Relaxed structures: Ag7Cu2In3

In Ag7Cu2In3, one In atom in 9 (12-fold site) was replaced by Cd or Sn. All runs used one cell of 36 atoms, in which the atoms and the lattice relaxed.

Ag7Cu2In3 (Pm), relaxed in r2SCAN:
{"group": "Pm", "cell": {"a": 4.976, "b": 9.413, "c": 5.122, "beta": 118.69}, "sites": [["Ag", "1a", 0.7227, 0, 0.0016], ["Ag", "1b", 0.3322, 0.5, 0.3231], ["Ag", "1b", 0.6644, 0.5, 0.9947], ["Ag", "2c", 0.6563, 0.2437, 0.6598], ["Ag", "2c", 0.9986, 0.2435, 0.3401], ["Cu", "1a", 0.3533, 0, 0.3884], ["Cu", "1a", 0.9737, 0, 0.6211], ["In", "1b", 0.0034, 0.5, 0.663], ["In", "2c", 0.3201, 0.2166, 0.0041]]}

Ag7Cu2In3 (Pm), relaxed in PBEsol:
{"group": "Pm", "cell": {"a": 4.932, "b": 9.339, "c": 5.062, "beta": 118.91}, "sites": [["Ag", "1a", 0.7164, 0, 0.0022], ["Ag", "1b", 0.3303, 0.5, 0.3217], ["Ag", "1b", 0.6623, 0.5, 0.9922], ["Ag", "2c", 0.0002, 0.2435, 0.34], ["Ag", "2c", 0.6589, 0.2437, 0.6619], ["Cu", "1a", 0.3513, 0, 0.3847], ["Cu", "1a", 0.9754, 0, 0.6256], ["In", "1b", 0.9989, 0.5, 0.6583], ["In", "2c", 0.3236, 0.2192, 0.0057]]}

Ag7Cu2In3 (Pm), relaxed in HSEsol:
{"group": "Pm", "cell": {"a": 4.942, "b": 9.382, "c": 5.061, "beta": 119.19}, "sites": [["Ag", "1a", 0.6943, 0, 0.0005], ["Ag", "1b", 0.3315, 0.5, 0.3232], ["Ag", "1b", 0.6641, 0.5, 0.9917], ["Ag", "2c", 0.0001, 0.2411, 0.3406], ["Ag", "2c", 0.6595, 0.2416, 0.6631], ["Cu", "1a", 0.3482, 0, 0.3601], ["Cu", "1a", 0.9977, 0, 0.6494], ["In", "1b", 0.9977, 0.5, 0.6549], ["In", "2c", 0.3237, 0.2276, 0.0064]]}

Ag7Cu2In3 (Pm), relaxed in HSE06:
{"group": "Pm", "cell": {"a": 5.016, "b": 9.523, "c": 5.142, "beta": 119.15}, "sites": [["Ag", "1a", 0.694, 0, 0.0004], ["Ag", "1b", 0.3309, 0.5, 0.3233], ["Ag", "1b", 0.6636, 0.5, 0.9916], ["Ag", "2c", 0.0003, 0.2408, 0.3407], ["Ag", "2c", 0.6593, 0.2413, 0.6629], ["Cu", "1a", 0.3483, 0, 0.3591], ["Cu", "1a", 0.9999, 0, 0.6509], ["In", "1b", 0.9973, 0.5, 0.6548], ["In", "2c", 0.3234, 0.2279, 0.0064]]}

Cd substituting for In (12-fold site) in Ag7Cu2In3 (Pm), 1 in 9, relaxed in r2SCAN:
36
Lattice="0.126 0 -8.6818 7.6144 0 4.2315 0 -9.4385 0" pbc="T T T"
In 0.93 -7.308 -7.317
In 0.93 -2.131 -7.317
Ag 3.509 -7.151 -5.865
Ag 3.509 -2.287 -5.865
Ag 1.761 -4.719 -5.801
Ag 1.885 0 -5.66
Cu 4.493 0 -4.535
Ag 0.879 -7.147 -4.369
Ag 5.993 -7.138 -4.437
Ag 4.306 -4.719 -4.369
Ag 0.879 -2.291 -4.369
Ag 5.993 -2.3 -4.437
In 3.44 -7.374 -3.008
Cd 6.846 -4.719 -2.972
In 3.44 -2.064 -3.008
In 1.737 -4.719 -2.899
Cu 6.763 0 -2.896
Cu 1.592 0 -2.841
Ag 6.009 -7.138 -1.569
Ag 6.009 -2.3 -1.569
Ag 0.893 -7.152 -1.492
Ag 4.274 -4.719 -1.505
Ag 0.893 -2.287 -1.492
Ag 4.415 0 -1.299
Cu 7.002 0 -0.242
Ag 3.373 -7.149 -0.058
Ag 6.801 -4.719 -0.07
Ag 3.373 -2.29 -0.058
Cu 1.856 0 -0.094
Ag 1.675 -4.719 0.002
In 5.934 -7.388 1.293
In 5.934 -2.05 1.293
In 4.24 -4.719 1.407
Cu 4.079 0 1.474
Ag 6.765 -4.719 2.812
Ag 6.913 0 3.028

Cd substituting for In (12-fold site) in Ag7Cu2In3 (Pm), 1 in 9, relaxed in PBEsol:
36
Lattice="0.1204 0 -8.5974 7.5232 0 4.1939 0 -9.3558 0" pbc="T T T"
In 0.923 -7.229 -7.239
In 0.923 -2.127 -7.239
Ag 3.466 -7.086 -5.802
Ag 3.466 -2.269 -5.802
Ag 1.73 -4.678 -5.739
Ag 1.854 0 -5.62
Cu 4.433 0 -4.485
Ag 5.928 -7.072 -4.392
Ag 5.928 -2.283 -4.392
Ag 0.876 -7.083 -4.324
Ag 4.244 -4.678 -4.322
Ag 0.876 -2.273 -4.324
In 3.409 -7.29 -2.973
In 3.409 -2.066 -2.973
In 1.695 -4.678 -2.866
Cd 6.749 -4.678 -2.936
Cu 6.674 0 -2.879
Cu 1.578 0 -2.821
Ag 0.885 -7.087 -1.472
Ag 5.937 -7.073 -1.545
Ag 4.21 -4.678 -1.485
Ag 0.885 -2.268 -1.472
Ag 5.937 -2.282 -1.545
Ag 4.352 0 -1.304
Cu 6.908 0 -0.23
Ag 3.34 -7.083 -0.054
Ag 6.708 -4.678 -0.066
Ag 3.34 -2.273 -0.054
Cu 1.828 0 -0.097
Ag 1.648 -4.678 0.002
In 5.873 -7.299 1.287
In 5.873 -2.056 1.287
In 4.167 -4.678 1.4
Cu 4.041 0 1.453
Ag 6.673 -4.678 2.79
Ag 6.818 0 2.973

Cd substituting for In (12-fold site) in Ag7Cu2In3 (Pm), 1 in 9, relaxed in HSE06:
36
Lattice="0.0692 0 -8.7154 7.6903 0 4.2987 0 -9.5375 0" pbc="T T T"
In 0.888 -7.321 -7.32
In 0.888 -2.217 -7.32
Ag 3.492 -7.24 -5.855
Ag 3.492 -2.297 -5.855
Ag 1.742 -4.769 -5.817
Ag 1.823 0 -5.742
Ag 0.86 -7.238 -4.372
Ag 6.007 -7.23 -4.407
Ag 4.314 -4.769 -4.374
Ag 0.86 -2.3 -4.372
Ag 6.007 -2.308 -4.407
Cu 4.421 0 -4.445
In 3.443 -7.369 -2.981
In 3.443 -2.168 -2.981
In 1.714 -4.769 -2.909
Cd 6.867 -4.769 -2.95
Cu 1.698 0 -2.86
Cu 6.887 0 -2.89
Ag 0.884 -7.239 -1.476
Ag 6.034 -7.229 -1.522
Ag 4.293 -4.769 -1.489
Ag 0.884 -2.298 -1.476
Ag 6.034 -2.309 -1.522
Ag 4.385 0 -1.369
Cu 6.973 0 -0.124
Ag 3.396 -7.242 -0.029
Ag 1.697 -4.769 -0.004
Ag 6.853 -4.769 -0.04
Ag 3.396 -2.295 -0.029
Cu 1.795 0 -0.021
In 5.98 -7.381 1.353
In 4.262 -4.769 1.427
In 5.98 -2.157 1.353
Cu 4.228 0 1.488
Ag 6.829 -4.769 2.857
Ag 6.922 0 2.986

Sn substituting for In (12-fold site) in Ag7Cu2In3 (Pm), 1 in 9, relaxed in r2SCAN (doubtful: the cells may differ in a second way, such as a distortion that only some of them made, so their differences needn't come from the stated change):
36
Lattice="0.2411 0 -8.7144 7.7151 0 4.1487 0 -9.3402 0" pbc="T T T"
In 1.048 -7.519 -7.375
In 1.048 -1.822 -7.375
Ag 3.645 -7.028 -5.961
Ag 3.645 -2.312 -5.961
Ag 1.918 -4.67 -5.835
Ag 2.155 0 -5.423
Cu 4.771 0 -4.785
Ag 6.152 -7.03 -4.545
Ag 6.152 -2.311 -4.545
Ag 0.93 -7.026 -4.404
Ag 4.43 -4.67 -4.399
Ag 0.93 -2.315 -4.404
In 3.528 -7.48 -3.092
In 3.528 -1.86 -3.092
Sn 7.12 -4.67 -3.038
Cu 6.652 0 -2.992
In 1.881 -4.67 -2.908
Cu 1.426 0 -2.851
Ag 6.136 -7.031 -1.662
Ag 6.136 -2.309 -1.662
Ag 0.911 -7.025 -1.528
Ag 4.38 -4.67 -1.538
Ag 0.911 -2.315 -1.528
Ag 4.633 0 -1.166
Cu 7.257 0 -0.488
Cu 2.049 0 -0.388
Ag 3.421 -7.027 -0.122
Ag 6.925 -4.67 -0.097
Ag 3.421 -2.313 -0.122
Ag 1.725 -4.67 0.02
In 6.022 -7.472 1.204
In 6.022 -1.869 1.204
In 4.37 -4.67 1.384
Cu 3.931 0 1.433
Ag 6.882 -4.67 2.735
Ag 7.121 0 3.121

Sn substituting for In (12-fold site) in Ag7Cu2In3 (Pm), 1 in 9, relaxed in PBEsol (doubtful: the cells may differ in a second way, such as a distortion that only some of them made, so their differences needn't come from the stated change):
36
Lattice="0.2038 0 -8.6401 7.6134 0 4.1435 0 -9.2698 0" pbc="T T T"
In 1.016 -7.43 -7.298
In 1.016 -1.84 -7.298
Ag 3.57 -6.975 -5.886
Ag 3.57 -2.295 -5.886
Ag 1.849 -4.635 -5.783
Ag 2.085 0 -5.397
Cu 4.665 0 -4.709
Ag 6.051 -6.976 -4.48
Ag 6.051 -2.294 -4.48
Ag 0.908 -6.971 -4.361
Ag 4.345 -4.635 -4.358
Ag 0.908 -2.299 -4.361
In 3.472 -7.39 -3.042
Sn 6.972 -4.635 -2.997
In 3.472 -1.88 -3.042
In 1.815 -4.635 -2.884
Cu 6.556 0 -2.948
Cu 1.414 0 -2.827
Ag 6.039 -6.977 -1.617
Ag 6.039 -2.293 -1.617
Ag 0.894 -6.97 -1.5
Ag 4.298 -4.635 -1.516
Ag 0.894 -2.299 -1.5
Ag 4.541 0 -1.169
Cu 2.002 0 -0.358
Cu 7.131 0 -0.441
Ag 3.381 -6.974 -0.104
Ag 6.818 -4.635 -0.084
Ag 3.381 -2.296 -0.104
Ag 1.693 -4.635 0.019
In 5.948 -7.383 1.226
In 5.948 -1.887 1.226
In 4.284 -4.635 1.38
Cu 3.897 0 1.43
Ag 6.776 -4.635 2.733
Ag 7.009 0 3.093

Sn substituting for In (12-fold site) in Ag7Cu2In3 (Pm), 1 in 9, relaxed in HSEsol:
36
Lattice="0.1268 0 -8.5777 7.6337 0 4.1825 0 -9.356 0" pbc="T T T"
In 0.952 -7.299 -7.228
In 0.952 -2.057 -7.228
Ag 3.522 -7.088 -5.799
Ag 3.522 -2.268 -5.799
Ag 1.762 -4.678 -5.728
Ag 1.936 0 -5.553
Ag 6.011 -7.096 -4.386
Ag 6.011 -2.26 -4.386
Cu 4.507 0 -4.426
Ag 0.877 -7.088 -4.315
Ag 4.285 -4.678 -4.316
Ag 0.877 -2.268 -4.315
In 3.44 -7.257 -2.979
In 3.44 -2.099 -2.979
In 1.714 -4.678 -2.853
Sn 6.863 -4.678 -2.921
Cu 6.769 0 -2.877
Cu 1.672 0 -2.796
Ag 0.89 -7.086 -1.473
Ag 6.02 -7.094 -1.539
Ag 4.24 -4.678 -1.471
Ag 0.89 -2.27 -1.473
Ag 6.02 -2.262 -1.539
Ag 4.415 0 -1.347
Cu 7.005 0 -0.157
Ag 3.385 -7.087 -0.064
Ag 6.79 -4.678 -0.055
Ag 3.385 -2.269 -0.064
Cu 1.902 0 -0.145
Ag 1.666 -4.678 0.011
In 5.947 -7.25 1.281
In 5.947 -2.106 1.281
In 4.218 -4.678 1.399
Cu 4.185 0 1.446
Ag 6.752 -4.678 2.775
Ag 6.92 0 2.905

Sn substituting for In (12-fold site) in Ag7Cu2In3 (Pm), 1 in 9, relaxed in HSE06:
36
Lattice="0.1402 0 -8.703 7.7574 0 4.2337 0 -9.4957 0" pbc="T T T"
In 0.975 -7.411 -7.338
In 0.975 -2.085 -7.338
Ag 3.592 -7.197 -5.892
Ag 3.592 -2.299 -5.892
Ag 1.804 -4.748 -5.816
Ag 1.974 0 -5.629
Ag 6.116 -7.203 -4.458
Ag 6.116 -2.293 -4.458
Cu 4.587 0 -4.493
Ag 0.897 -7.194 -4.379
Ag 4.364 -4.748 -4.39
Ag 0.897 -2.301 -4.379
In 3.5 -7.369 -3.03
Sn 6.992 -4.748 -2.972
In 3.5 -2.127 -3.03
In 1.753 -4.748 -2.897
Cu 6.887 0 -2.921
Cu 1.704 0 -2.833
Ag 6.125 -7.202 -1.568
Ag 6.125 -2.294 -1.568
Ag 0.907 -7.193 -1.496
Ag 4.316 -4.748 -1.5
Ag 0.907 -2.303 -1.496
Ag 4.49 0 -1.364
Cu 7.119 0 -0.161
Ag 3.44 -7.194 -0.074
Ag 6.906 -4.748 -0.068
Ag 3.44 -2.302 -0.074
Cu 1.933 0 -0.148
Ag 1.695 -4.748 0.005
In 6.046 -7.361 1.29
In 6.046 -2.134 1.29
In 4.291 -4.748 1.413
Cu 4.255 0 1.467
Ag 6.864 -4.748 2.805
Ag 7.031 0 2.945
